Relaxed structures: Li2ThAs2

In Li2ThAs2, every As atom was replaced by N or Bi. Each began in the structure of Li2ThAs2, and the atoms and the lattice relaxed within its symmetry.

Li2ThAs2 (P-3m1), relaxed in PBEsol (our DFT code):
{"group": "P-3m1", "cell": {"a": 4.263, "c": 6.889}, "sites": [["As", "2d", "1/3", "2/3", 0.7623], ["Li", "2d", "1/3", "2/3", 0.3776], ["Th", "1a", 0, 0, 0]]}

Li2ThAs2 (P-3m1), relaxed in LDA+SOC (VASP):
{"group": "P-3m1", "cell": {"a": 4.236, "c": 6.826}, "sites": [["As", "2d", "1/3", "2/3", 0.7606], ["Li", "2d", "1/3", "2/3", 0.3777], ["Th", "1a", 0, 0, 0]]}

Li2ThAs2 (P-3m1), relaxed in r2SCAN+SOC (our DFT code):
{"group": "P-3m1", "cell": {"a": 4.302, "c": 6.975}, "sites": [["As", "2d", "1/3", "2/3", 0.7617], ["Li", "2d", "1/3", "2/3", 0.38], ["Th", "1a", 0, 0, 0]]}

Li2ThAs2 (P-3m1), relaxed in r2SCAN-L (VASP):
{"group": "P-3m1", "cell": {"a": 4.289, "c": 6.949}, "sites": [["As", "2d", "1/3", "2/3", 0.7599], ["Li", "2d", "1/3", "2/3", 0.3775], ["Th", "1a", 0, 0, 0]]}

Li2ThN2 (P-3m1), relaxed in HSE06 (our DFT code):
{"group": "P-3m1", "cell": {"a": 3.673, "c": 5.496}, "sites": [["Li", "2d", "1/3", "2/3", 0.4059], ["N", "2d", "1/3", "2/3", 0.7716], ["Th", "1a", 0, 0, 0]]}

Li2ThN2 (P-3m1), relaxed in PBEsol (our DFT code):
{"group": "P-3m1", "cell": {"a": 3.668, "c": 5.47}, "sites": [["Li", "2d", "1/3", "2/3", 0.4042], ["N", "2d", "1/3", "2/3", 0.7727], ["Th", "1a", 0, 0, 0]]}

Li2ThN2 (P-3m1), relaxed in r2SCAN (our DFT code):
{"group": "P-3m1", "cell": {"a": 3.689, "c": 5.514}, "sites": [["Li", "2d", "1/3", "2/3", 0.406], ["N", "2d", "1/3", "2/3", 0.7711], ["Th", "1a", 0, 0, 0]]}

Li2ThN2 (P-3m1), relaxed in r2SCAN-L (VASP):
{"group": "P-3m1", "cell": {"a": 3.686, "c": 5.488}, "sites": [["Li", "2d", "1/3", "2/3", 0.407], ["N", "2d", "1/3", "2/3", 0.77], ["Th", "1a", 0, 0, 0]]}

Li2ThBi2 (P-3m1), relaxed in PBEsol (our DFT code):
{"group": "P-3m1", "cell": {"a": 4.611, "c": 7.501}, "sites": [["Bi", "2d", "1/3", "2/3", 0.7593], ["Li", "2d", "1/3", "2/3", 0.3717], ["Th", "1a", 0, 0, 0]]}

Li2ThBi2 (P-3m1), relaxed in r2SCAN (our DFT code):
{"group": "P-3m1", "cell": {"a": 4.66, "c": 7.618}, "sites": [["Bi", "2d", "1/3", "2/3", 0.7594], ["Li", "2d", "1/3", "2/3", 0.3746], ["Th", "1a", 0, 0, 0]]}

Li2ThBi2 (P-3m1), relaxed in LDA+SOC (VASP):
{"group": "P-3m1", "cell": {"a": 4.58, "c": 7.445}, "sites": [["Bi", "2d", "1/3", "2/3", 0.7562], ["Li", "2d", "1/3", "2/3", 0.3705], ["Th", "1a", 0, 0, 0]]}

Li2ThBi2 (P-3m1), relaxed in r2SCAN+SOC (our DFT code):
{"group": "P-3m1", "cell": {"a": 4.647, "c": 7.613}, "sites": [["Bi", "2d", "1/3", "2/3", 0.758], ["Li", "2d", "1/3", "2/3", 0.374], ["Th", "1a", 0, 0, 0]]}
